Relaxed structures: CdHg3ZnSe5

Films of CdHg3ZnSe5 were cut with (010) or (100) faces. Each has the bulk's composition, and bare surfaces. Indices refer to the conventional cell of the ordered crystal (Imm2). On the tetragonal axes of the simpler crystal in which Zn and Cd aren't told apart, (010) is of the type {100} and (100) is of the type {100}. The in-plane lattice was held at the bulk's, and all atoms relaxed.

The (010) surface of CdHg3ZnSe5 (Imm2), 8.5 Å film, relaxed in r2SCAN:
40
Lattice="4.2759 0 0 0 30.5451 0 0 0 19.3732" pbc="T T F"
Se 0 1.357 6.119
Se 0 13.647 6.196
Se 0 19.813 6.304
Se 0 25.586 6.333
Se 0 7.852 6.369
Hg 2.138 12.415 7.03
Cd 2.138 0.218 7.064
Hg 2.138 6.572 7.127
Zn 2.138 24.693 7.134
Hg 2.138 18.581 7.227
Hg 0 3.085 8.046
Cd 0 15.144 8.337
Hg 0 21.474 8.277
Zn 0 9.136 8.409
Hg 0 27.253 8.358
Se 2.138 4.518 8.717
Se 2.138 10.409 8.69
Se 2.138 22.994 8.836
Se 2.138 28.811 8.765
Se 2.138 16.62 8.894
Se 0 1.348 10.479
Se 0 7.721 10.537
Se 0 13.538 10.608
Se 0 19.791 10.656
Se 0 25.681 10.683
Hg 2.138 11.98 11.015
Zn 2.138 24.409 10.964
Cd 2.138 30.417 11.036
Hg 2.138 6.202 11.096
Hg 2.138 18.357 11.327
Hg 0 3.309 12.146
Zn 0 9.421 12.24
Hg 0 21.845 12.246
Cd 0 15.491 12.309
Hg 0 27.688 12.343
Se 2.138 10.313 13.04
Se 2.138 23.124 13.005
Se 2.138 4.54 13.07
Se 2.138 28.92 13.177
Se 2.138 16.629 13.254

The (010) surface of CdHg3ZnSe5 (Imm2), 8.5 Å film, relaxed in PBEsol:
40
Lattice="4.2481 0 0 0 30.2455 0 0 0 19.3732" pbc="T T F"
Se 0 1.372 6.147
Se 0 13.524 6.234
Se 0 19.644 6.314
Se 0 25.36 6.34
Se 0 7.778 6.383
Cd 2.124 0.221 7.059
Hg 2.124 6.508 7.134
Hg 2.124 12.3 7.062
Zn 2.124 24.461 7.145
Hg 2.124 18.422 7.201
Hg 0 2.994 8.159
Zn 0 9.025 8.44
Cd 0 14.983 8.382
Hg 0 21.222 8.358
Hg 0 26.976 8.388
Se 2.124 4.474 8.721
Se 2.124 10.303 8.706
Se 2.124 22.758 8.833
Se 2.124 28.533 8.756
Se 2.124 16.474 8.875
Se 0 1.351 10.498
Se 0 7.635 10.54
Se 0 13.41 10.617
Se 0 19.596 10.652
Se 0 25.426 10.667
Zn 2.124 24.147 10.933
Hg 2.124 6.099 11.015
Hg 2.124 11.853 10.986
Cd 2.124 30.106 10.991
Hg 2.124 18.116 11.214
Hg 0 3.299 12.172
Zn 0 9.339 12.229
Hg 0 21.631 12.239
Cd 0 15.344 12.314
Hg 0 27.423 12.311
Se 2.124 10.238 13.033
Se 2.124 22.901 12.99
Se 2.124 4.521 13.059
Se 2.124 28.647 13.139
Se 2.124 16.495 13.226

The (100) surface of CdHg3ZnSe5 (Imm2), 8.5 Å film, relaxed in r2SCAN:
40
Lattice="30.5451 0 0 0 4.2762 0 0 0 19.3721" pbc="T T F"
Se 4.733 0 6.199
Se 16.903 0 6.163
Se 23.32 0 6.3
Se 29.013 0 6.271
Se 10.486 0 6.386
Hg 5.973 2.138 7.092
Hg 11.77 2.138 7.127
Hg 18.109 2.138 7.052
Zn 24.2 2.138 7.114
Cd 30.191 2.138 7.165
Hg 3.129 0 8.226
Cd 15.333 0 8.244
Hg 21.564 0 8.237
Hg 27.435 0 8.338
Zn 9.204 0 8.432
Se 13.832 2.138 8.715
Se 1.632 2.138 8.829
Se 7.937 2.138 8.758
Se 20.065 2.138 8.762
Se 25.892 2.138 8.822
Se 16.905 0 10.543
Se 4.792 0 10.61
Se 10.62 0 10.551
Se 23.21 0 10.614
Se 29.104 0 10.657
Zn 24.476 2.138 10.94
Hg 12.163 2.138 11.034
Cd 0.061 2.138 11.128
Hg 6.291 2.138 11.135
Hg 18.402 2.138 11.146
Cd 14.918 0 12.207
Hg 27.043 0 12.245
Hg 2.837 0 12.32
Zn 8.928 0 12.258
Hg 21.246 0 12.28
Se 25.759 2.138 12.986
Se 8.047 2.138 13.072
Se 13.741 2.138 13.101
Se 1.63 2.138 13.209
Se 20.006 2.138 13.173

The (100) surface of CdHg3ZnSe5 (Imm2), 8.5 Å film, relaxed in PBEsol:
40
Lattice="30.2455 0 0 0 4.2488 0 0 0 19.3721" pbc="T T F"
Se 4.67 0 6.233
Se 16.715 0 6.179
Se 23.057 0 6.316
Se 28.716 0 6.292
Se 10.381 0 6.398
Hg 5.9 2.124 7.095
Hg 11.654 2.124 7.136
Hg 17.916 2.124 7.051
Zn 23.948 2.124 7.128
Cd 29.893 2.124 7.171
Hg 3.135 0 8.311
Cd 15.202 0 8.285
Hg 21.384 0 8.312
Hg 27.192 0 8.388
Zn 9.134 0 8.457
Se 13.698 2.124 8.716
Se 1.618 2.124 8.828
Se 7.859 2.124 8.757
Se 19.86 2.124 8.751
Se 25.646 2.124 8.821
Se 16.741 0 10.544
Se 4.737 0 10.621
Se 10.524 0 10.551
Se 22.982 0 10.616
Se 28.82 0 10.656
Zn 24.256 2.124 10.915
Hg 12.07 2.124 10.984
Cd 0.079 2.124 11.087
Hg 6.262 2.124 11.06
Hg 18.258 2.124 11.061
Zn 8.825 0 12.244
Cd 14.77 0 12.201
Hg 26.777 0 12.237
Hg 2.793 0 12.321
Hg 21.023 0 12.277
Se 25.503 2.124 12.975
Se 7.934 2.124 13.056
Se 13.594 2.124 13.081
Se 19.792 2.124 13.14
Se 1.592 2.124 13.193
